Relaxed structures: Cd3STe2

Films of Cd3STe2 with (100) faces were cut to different thicknesses. Each has the bulk's composition, and bare surfaces. Indices refer to the conventional cell of the ordered crystal (I-4m2). On the cubic axes of the simpler crystal in which S and Te aren't told apart, (100) is of the type {110}. The in-plane lattice was held at the bulk's, and all atoms relaxed.

The (100) surface of Cd3STe2 (I-4m2), 4.5 Å film, relaxed in PBE (Quantum ESPRESSO):
12
Lattice="4.5408 0 0 0 19.0442 0 0 0 15.265" pbc="T T F"
Te 0 10.957 5.781
Te 0 18.041 5.777
Cd 2.27 12.379 6.597
Cd 0 15.581 7.092
Cd 2.27 18.926 7.173
S 0 5.055 7.537
S 2.27 14.577 7.728
Cd 0 9.404 8.092
Cd 2.27 6.058 8.173
Cd 0 2.857 8.668
Te 2.27 1.435 9.484
Te 2.27 8.519 9.488

The (100) surface of Cd3STe2 (I-4m2), 6.8 Å film, relaxed in PBE (Quantum ESPRESSO):
18
Lattice="4.5408 0 0 0 19.0442 0 0 0 17.5301" pbc="T T F"
Te 0 11.292 6.248
Te 0 17.236 6.203
S 0 4.832 6.544
Cd 2.27 5.932 6.944
Cd 2.27 18.691 6.907
Cd 2.27 12.706 7.02
Te 2.27 1.769 8.765
Cd 0 3.542 8.765
Te 2.27 8.114 8.765
Cd 0 9.906 8.765
S 2.27 14.542 8.765
Cd 0 15.95 8.765
Cd 2.27 12.706 10.51
Cd 2.27 5.932 10.586
Cd 2.27 18.691 10.623
S 0 4.832 10.986
Te 0 11.292 11.282
Te 0 17.236 11.327

The (100) surface of Cd3STe2 (I-4m2), 9.1 Å film, relaxed in PBE (Quantum ESPRESSO):
24
Lattice="4.5408 0 0 0 19.0442 0 0 0 19.7951" pbc="T T F"
Te 0 11.58 6.206
Te 0 17.127 6.324
S 0 4.717 6.373
Cd 2.27 5.783 6.835
Cd 2.27 18.55 7.122
Cd 2.27 12.789 7.306
Cd 0 9.758 8.36
Cd 0 3.401 8.545
Te 2.27 8.021 8.56
Te 2.27 1.69 8.878
Cd 0 15.866 8.862
S 2.27 14.506 9.141
S 0 4.984 10.654
Cd 2.27 6.343 10.933
Te 0 11.212 10.917
Te 0 17.543 11.236
Cd 2.27 12.923 11.25
Cd 2.27 0.236 11.435
Cd 0 3.267 12.489
Cd 0 9.028 12.673
Cd 0 15.305 12.96
S 2.27 14.239 13.422
Te 2.27 7.605 13.471
Te 2.27 2.057 13.589
